Crystal record: NaSrSbCl6 (P312)

NaSrSbCl6 was derived from CsCaSbCl6 (P312) by replacing Cs by Na, then replacing Ca by Sr.

Method
PBEsol: plane-wave DFT (VASP), gave the structure
HSE06: hybrid DFT (VASP), relaxed for itself
MACE-MPA-0+D3(BJ): machine-learned potential, relaxed for itself

Computing times, on virtual CPUs of a shared Intel Xeon server
Method | k-points | One run
PBEsol (VASP) | 4×4×4 | not given
r2SCAN (GPAW) | 4×4×4 | 4.6 min on 2 CPUs
HLE17 (VASP) | 4×4×4 | not given
DD-RSH-CAM (VASP) | 2×2×2 | not given
HSE06 (VASP) | 3×3×3 | not given
MACE-MPA-0+D3(BJ) | n/a | under 1 s on 1 CPU
One run is the wall time to compute the 9-atom cell from scratch, at fixed geometry with those k-points, plus any analysis of its bands, orbitals and charges, which differs between methods. One run of DD-RSH-CAM (VASP) leaves out the run for its permittivity. Semilocal runs correct the energies, forces and stresses of HSE06 (VASP) for a coarse k-mesh, and a single run's time leaves them out.

Spin-orbit coupling is left out of the properties listed below, though the crystal holds Sb. The HSE06 k-mesh is coarse, which can put its gap about 0.05 eV off.

Structure
The crystal is trigonal (P312). Its primitive cell in fractional coordinates:
a, b, c = 7.076, 7.076, 6.044 Å; α, β, γ = 90°, 90°, 120°
Cl 0.3568 0.0226 0.7472
Cl 0.9774 0.3342 0.7472
Cl 0.6658 0.6432 0.7472
Cl 0.9774 0.6432 0.2528
Cl 0.6658 0.0226 0.2528
Cl 0.3568 0.3342 0.2528
Sr 0.3333 0.6667 0.5
Sb 0.6667 0.3333 0.5
Na 0 0 0

Stability
At 0 K, PBEsol finds a vibration that is very soft or unstable, though PBEsol in the program GPAW finds no imaginary vibration at the zone centre.

Properties
Method | Band gap (eV) | Formation energy (eV/atom) | Volume per atom (Å³) | Bulk modulus (GPa)
PBEsol | 3.30 | −1.632 | 29.12 | 18
HSE06 | 4.24 | −1.665 | 30.32 | n/a
MACE-MPA-0+D3(BJ) | n/a | −1.821 | 29.17 | 19

In PBEsol the gap is direct; the valence edge is mainly Cl p and Sb s; the conduction edge is mainly Sb p and Cl p. The hybrid DD-RSH-CAM in the program VASP disagrees on the band gap, giving 5.40 eV.